Relaxed structures: MoReS2Se2

One point defect at a time was put into MoReS2Se2: Se vacancy (site 4 of 4); S interstitial; Mo interstitial. The perfect cell has 24 atoms. Its lattice was held, and the atoms relaxed.

MoReS2Se2 (P1), relaxed in PBE+D3(BJ):
24
Lattice="0 6.3424 0 1.1448 3.1712 -5.4236 -11.6325 -1.5856 -5.1767" pbc="T T T"
S -9.252 3.171 -9.405
S -9.252 6.342 -9.405
Mo -7.876 1.585 -8.254
Mo -7.876 4.756 -8.254
Se -3.255 4.756 -7.273
Se -3.255 7.927 -7.273
S -9.736 1.586 -6.667
S -9.736 4.757 -6.667
S -6.802 1.586 -6.054
S -6.802 4.757 -6.054
Re -8.477 0.001 -5.369
Re -8.477 3.172 -5.369
Mo -2.045 4.757 -5.017
Mo -2.045 7.928 -5.017
Se -3.996 3.171 -4.628
Se -3.996 6.342 -4.628
S -0.635 3.171 -3.906
S -0.635 6.342 -3.906
Se -7.092 0 -3.276
Se -7.092 3.171 -3.276
Re -2.574 3.171 -2.568
Re -2.574 6.342 -2.568
Se -1.185 1.585 -1.183
Se -1.185 4.756 -1.183

A neutral Se vacancy (site 4 of 4) in MoReS2Se2 (P1), 24-atom cell, relaxed in PBE+D3(BJ) (doubtful: the cells may differ in a second way, such as a distortion that only some of them made, so their differences needn't come from the stated change):
23
Lattice="0 6.3424 0 1.1448 3.1712 -5.4236 -11.6325 -1.5856 -5.1767" pbc="T T T"
S -9.153 3.214 -9.456
S -9.149 6.333 -9.449
Mo -7.902 1.604 -8.192
Mo -7.935 4.772 -8.036
Se -3.261 4.737 -7.284
Se -3.281 7.908 -7.262
S -9.955 4.784 -6.743
S -9.749 1.602 -6.629
S -6.838 1.606 -6.021
S -6.597 4.773 -6.046
Re -8.442 -0.149 -5.583
Re -8.449 3.36 -5.585
Mo -1.999 4.737 -5.136
Mo -2.01 7.91 -5.075
Se -3.875 3.175 -4.566
Se -3.875 6.301 -4.567
S -0.72 6.328 -3.851
S -0.715 3.146 -3.847
Se -7.194 0.036 -3.362
Se -7.197 3.166 -3.365
Re -2.615 3.158 -2.414
Re -2.616 6.314 -2.416
Se -1.141 4.735 -1.136

A neutral S interstitial in MoReS2Se2 (P1), 24-atom cell, relaxed in PBE+D3(BJ) (doubtful: the cells may differ in a second way, such as a distortion that only some of them made, so their differences needn't come from the stated change):
25
Lattice="0 6.3424 0 1.1448 3.1712 -5.4236 -11.6325 -1.5856 -5.1767" pbc="T T T"
S -8.901 3.098 -9.527
S -8.981 6.292 -9.443
Mo -7.694 1.542 -8.162
Mo -7.742 4.686 -8.109
S -10.945 3.182 -7.922
Se -3.398 4.824 -7.285
Se -3.593 7.977 -7.26
S -9.792 4.562 -6.817
S -9.521 1.412 -6.619
S -6.495 4.684 -6.064
S -6.544 1.576 -6.048
Re -8.263 3.173 -5.566
Re -8.08 -0.087 -5.458
Mo -2.227 4.838 -5.059
Mo -2.32 8.003 -5.139
Se -4.135 6.397 -4.559
Se -4.119 3.264 -4.545
S -0.955 3.196 -3.904
S -0.96 6.476 -3.902
Se -6.981 -0.023 -3.264
Se -7.026 3.107 -3.347
Re -2.78 3.377 -2.396
Re -2.793 6.267 -2.411
Se -1.367 1.648 -1.198
Se -1.256 4.835 -1.059

A neutral Mo interstitial in MoReS2Se2 (P1), 24-atom cell, relaxed in PBE+D3(BJ) (doubtful: the cells may differ in a second way, such as a distortion that only some of them made, so their differences needn't come from the stated change):
25
Lattice="0 6.3424 0 1.1448 3.1712 -5.4236 -11.6325 -1.5856 -5.1767" pbc="T T T"
S -9.251 2.411 -9.882
S -9.099 5.571 -9.844
Mo -7.82 3.866 -8.675
Mo -7.828 7.281 -8.676
S -9.788 0.696 -7.222
S -9.774 4.104 -7.209
Se -3.368 5.581 -6.802
Se -3.448 2.431 -6.74
Mo -11.23 2.404 -6.565
S -6.763 4.014 -6.494
S -6.748 7.13 -6.51
Re -8.418 2.385 -6.022
Re -8.419 5.588 -5.738
Mo -2.22 2.336 -4.487
Mo -2.231 5.649 -4.501
Se -4.204 0.829 -4.158
Se -4.123 3.996 -4.134
Se -7.167 2.406 -3.823
Se -6.992 5.568 -3.708
S -0.804 4.007 -3.448
S -0.745 7.157 -3.403
Re -2.738 0.756 -2.15
Re -2.753 4.091 -2.064
Se -1.42 2.371 -0.703
Se -1.317 5.68 -0.607
